Relaxed structures: Mg2ZnO3

In Mg2ZnO3, one Zn atom in 4 was replaced by Cu, Ga or Au. All runs used one cell of 24 atoms, in which the atoms and the lattice relaxed.

Cu substituting for Zn in Mg2ZnO3 (P-3m1), 1 in 4, spin-polarized, relaxed in PBEsol (VASP):
{"group": "P-3m1", "cell": {"a": 5.988, "c": 7.297}, "sites": [["Cu", "1a", 0, 0, 0], ["Mg", "2d", "1/3", "2/3", 0.6644], ["Mg", "6i", 0.1663, 0.3327, 0.3329], ["O", "1b", 0, 0, 0.5], ["O", "2d", "1/3", "2/3", 0.1722], ["O", "3f", 0, 0.5, 0.5], ["O", "6i", 0.1668, 0.3335, 0.8287], ["Zn", "3e", 0, 0.5, 0]]}

Ga substituting for Zn in Mg2ZnO3 (P-3m1), 1 in 4, spin-polarized, relaxed in PBEsol (VASP):
{"group": "P-3m1", "cell": {"a": 6.031, "c": 7.37}, "sites": [["Ga", "1a", 0, 0, 0], ["Mg", "2d", "1/3", "2/3", 0.6649], ["Mg", "6i", 0.1674, 0.3348, 0.3356], ["O", "1b", 0, 0, 0.5], ["O", "2d", "1/3", "2/3", 0.1728], ["O", "3f", 0, 0.5, 0.5], ["O", "6i", 0.1654, 0.3308, 0.8278], ["Zn", "3e", 0, 0.5, 0]]}

Au substituting for Zn in Mg2ZnO3 (P-3m1), 1 in 4, spin-polarized, relaxed in PBEsol (VASP):
{"group": "C2/m", "cell": {"a": 10.649, "b": 5.972, "c": 7.476, "beta": 94.1}, "sites": [["Au", "2c", 0, 0, 0.5], ["Mg", "4i", 0.1597, 0.5, 0.8429], ["Mg", "4i", 0.1618, 0, 0.8368], ["Mg", "8j", 0.0909, 0.2475, 0.1648], ["O", "2a", 0, 0, 0], ["O", "2b", 0, 0.5, 0], ["O", "4e", 0.25, 0.25, 0], ["O", "4i", 0.1792, 0.5, 0.3276], ["O", "4i", 0.1943, 0, 0.3128], ["O", "8j", 0.0693, 0.2583, 0.6843], ["Zn", "2d", 0, 0.5, 0.5], ["Zn", "4f", 0.25, 0.25, 0.5]]}
